Monoclinic ZrSiN2O from first principles

This crystal was built from GeSiN2O (Cc; itself made from Si2N2O by substitution) by replacing Ge by Zr.

Quantum ESPRESSO relaxed the cell in PBE, with GBRV 1.5 ultrasoft PBE pseudopotentials, cutoffs of 40 Ry for the orbitals and 320 Ry for the density, and Gaussian smearing of 0.02 eV. That geometry also served for the hybrid HSE06@PBE (GPAW) and r2SCAN (GPAW). A copy was also relaxed with the machine-learned potential MACE-MPA-0.

Computing times, on virtual CPUs of a shared server
Method | k-points | One run
PBE (Quantum ESPRESSO) | 5×5×5 | not given
r2SCAN (GPAW) | 5×5×5 | 16 min on 8 CPUs
HSE06@PBE (GPAW) | 3×3×3 | 2.7 min on 4 CPUs
MACE-MPA-0 | n/a | under 1 s on 1 CPU
One run is the wall time to compute the 10-atom cell from scratch, at fixed geometry with those k-points, plus any analysis of its bands, orbitals and charges, which differs between methods.

data_ZrSiN2O
_symmetry_space_group_name_H-M 'Cc'
_symmetry_Int_Tables_number 9
_cell_length_a 10.165
_cell_length_b 5.723
_cell_length_c 5.382
_cell_angle_alpha 90
_cell_angle_beta 91.37
_cell_angle_gamma 90
loop_
_atom_site_label
_atom_site_fract_x
_atom_site_fract_y
_atom_site_fract_z
N1 0.2654 0.6012 0.3446
N2 0.2253 0.0449 0.4689
O1 0.0146 0.2183 0.7435
Si1 0.1729 0.1638 0.7464
Zr1 0.3217 0.2883 0.2039

Zr has 3 N at 2.03 to 2.24 and 1 O at 1.97 Å; Si has 3 N at 1.72 to 1.76 and 1 O at 1.64 Å.

Property | Method and value
Band gap (eV) | PBE gives 3.35, HSE06@PBE gives 4.85, r2SCAN gives 3.76
Formation energy (eV/atom) | PBE gives −1.800, MACE-MPA-0 gives −1.775
Volume per atom (Å³) | PBE gives 15.65, MACE-MPA-0 gives 15.63
Bulk modulus (GPa) | MACE-MPA-0 gives 121
Harmonic-mean electron mass (m_e) | PBE gives 2.270

In PBE the gap is direct; the valence edge is mainly N p; the conduction edge is mainly Zr d.

At 0 K, MACE-MPA-0 finds no imaginary vibration in a supercell of 80 atoms.